AsAlNP (Pmm2)

This crystal was modelled from GaAlNP (Pmm2; itself made from GaAlN2 by substitution) by replacing Ga by As.

Method
VASP relaxed the cell in PBEsol, with PBE PAW potentials (N, Al, P, As), a 520 eV cutoff, Gaussian smearing of 0.1 eV. A copy was also relaxed with the machine-learned potential PET-MAD-S 1.6.

Computing times, on virtual CPUs of a shared server
Method | k-points | One run
PBEsol (VASP) | 12×11×8 | 53 s on 1 CPU
LAK (VASP) | 12×11×8 | 2.8 min on 1 CPU
PET-MAD-S 1.6 | n/a | under 1 s on 1 CPU
One run is the wall time to compute the 4-atom cell from scratch, at fixed geometry with those k-points, plus any analysis of its bands, orbitals and charges, which differs between methods.

The cell's proportions changed by 33% as it relaxed. A machine-learned potential finds that this structure, once disturbed, distorts and gains at least 149 meV per atom. The density of states is a broadened average over interpolated bands, and can be 20% or more from the value at the Fermi level itself. The formation energy's elemental references include orthorhombic P. The Fermi velocity is from interpolated bands, which at times puts it 10 to 20% too low.

Properties
Property | Method and value
Formation energy (eV/atom) | PBEsol gives −0.161, PET-MAD-S 1.6 gives −0.148
Volume per atom (Å³) | PBEsol gives 15.34, PET-MAD-S 1.6 gives 15.42
Density of states at E_F (states/eV per atom) | PBEsol gives 0.20
Mean Fermi velocity (10⁵ m/s) | PBEsol gives 6.0

It has no band gap in PBEsol.

Stability
At 0 K, PET-MAD-S 1.6 finds it unstable, with imaginary vibration at the zone centre (down to 376i cm⁻¹).

Structure
The crystal is orthorhombic (Pmm2). Its primitive cell in JSON:
{"lattice_angstrom": [[3.315, 0.0, 0.0], [0.0, 4.2179, 0.0], [0.0, 0.0, 4.3882]], "species": ["N", "Al", "P", "As"], "fractional": [[0.0, 0.5, 0.2321], [0.5, 0.5, 0.4405], [0.5, 0.0, 0.7211], [0.0, 0.0, 0.1063]]}